Computed properties of LiInPBr (I212121)

LiInPBr was derived from CuGaPBr (I212121; itself made from CuGaSe2 by substitution) by replacing Ga by In, then replacing Cu by Li.

How was it computed?
Structure relaxed by PBEsol in the program GPAW. Relaxed separately: the machine-learned potential PET-OMAD-S.

Computing times, on virtual CPUs of a shared server
Method | k-points | One run
PBEsol (GPAW) | 7×7×7 | 3.4 min on 2 CPUs
PET-OMAD-S | n/a | under 1 s on 1 CPU
One run is the wall time to compute the 8-atom cell from scratch, at fixed geometry with those k-points, plus any analysis of its bands, orbitals and charges, which differs between methods.

The formation energy's elemental references include the Br2 molecule and orthorhombic P.

What does the calculation predict?
Property | PBEsol | PET-OMAD-S
Band gap (eV) | 0.87 | n/a
Formation energy (eV/atom) | −0.621 | −0.614
Volume per atom (Å³) | 25.85 | 25.62
Bulk modulus (GPa) | n/a | 25
Harmonic-mean electron mass (m_e) | 0.334 | n/a
Shear modulus (GPa) | n/a | 11
Debye temperature from elasticity (K) | n/a | 190
Highest TO phonon at Γ (cm⁻¹) | n/a | 372

In PBEsol the gap is nearly direct; the valence edge is mainly P p; the conduction edge is mainly In p.

What is known of its stability?
At 0 K, local-orbital WC in the program SIESTA finds no imaginary vibration at the zone centre.

Where are the atoms?
The crystal is orthorhombic (I212121). Its primitive cell in POSCAR format:
LiInPBr
1.0
3.0717 -2.8841 5.8347
-3.0717 2.8841 5.8347
-3.0717 -2.8841 -5.8347
P Li In Br
2 2 2 2
Direct
0.9559 0.25 0.2059
0.5441 0.75 0.2941
0.8868 0.6368 0.25
0.6132 0.8632 0.75
0.3238 0.0738 0.25
0.1762 0.4262 0.75
0.75 0.4784 0.7284
0.25 0.0216 0.7716

Li has 2 Br at 2.57 and 2 P at 2.51 Å; In has 2 Br at 2.88 and 2 P at 2.45 Å.